Tetragonal RbK2NbO4 from first principles

The starting structure is a calculated one from the Alexandria database (agm004761193).

Method
The geometry is from PBEsol (our DFT code, 420 eV cutoff) under symmetry constraints. Single-point runs followed with the hybrid HSE06 (our DFT code). Values from the machine-learned potential SevenNet-l3i5 follow a separate relaxation.

Computing times, on virtual CPUs of a shared AMD EPYC server
Method | k-points | One run
PBEsol (our DFT code) | 6×6×6 | 25 s on 1 CPU
r2SCAN (VASP) | 6×6×6 | not given
mBEEF (VASP) | 6×6×6 | not given
HISS (our DFT code) | 3×3×3 | 55 s on 1 CPU
HSE06 (our DFT code) | 3×3×3 | 48 s on 1 CPU
SevenNet-l3i5 | n/a | under 1 s on 1 CPU
One run is the wall time to compute the 8-atom cell from scratch, at fixed geometry with those k-points, plus any analysis of its bands, orbitals and charges, which differs between methods. Semilocal runs correct the energies, forces and stresses of HISS (our DFT code) and HSE06 (our DFT code) for a coarse k-mesh, and a single run's time leaves them out.

The HSE06 k-mesh is coarse, which can put its gap about 0.05 eV off.

Structure
The crystal is tetragonal (I-42m). Its primitive cell in JSON:
{"lattice_angstrom": [[-2.9615, 2.9615, 4.9846], [2.9615, -2.9615, 4.9846], [2.9615, 2.9615, -4.9846]], "species": ["O", "O", "O", "O", "K", "K", "Rb", "Nb"], "fractional": [[0.2118, 0.5774, 0.0], [0.4226, 0.4226, 0.6345], [0.5774, 0.2118, 0.0], [0.7882, 0.7882, 0.3655], [0.25, 0.75, 0.5], [0.75, 0.25, 0.5], [0.0, 0.0, 0.0], [0.5, 0.5, 0.0]]}

Properties
Band gap (eV): PBEsol gives 3.66, HSE06 gives 5.16
Formation energy (eV/atom): PBEsol gives −2.201, SevenNet-l3i5 gives −2.151
Volume per atom (Å³): PBEsol gives 21.86, SevenNet-l3i5 gives 22.98
Bulk modulus (GPa): PBEsol gives 31, SevenNet-l3i5 gives 33
Harmonic-mean electron mass (m_e): PBEsol gives 0.601, HSE06 gives 0.592

In PBEsol the gap is direct; the valence edge is mainly O p.

Stability
At 0 K, PBEsol finds no imaginary vibration at the zone centre, though SevenNet-l3i5 finds a vibration that is very soft or unstable.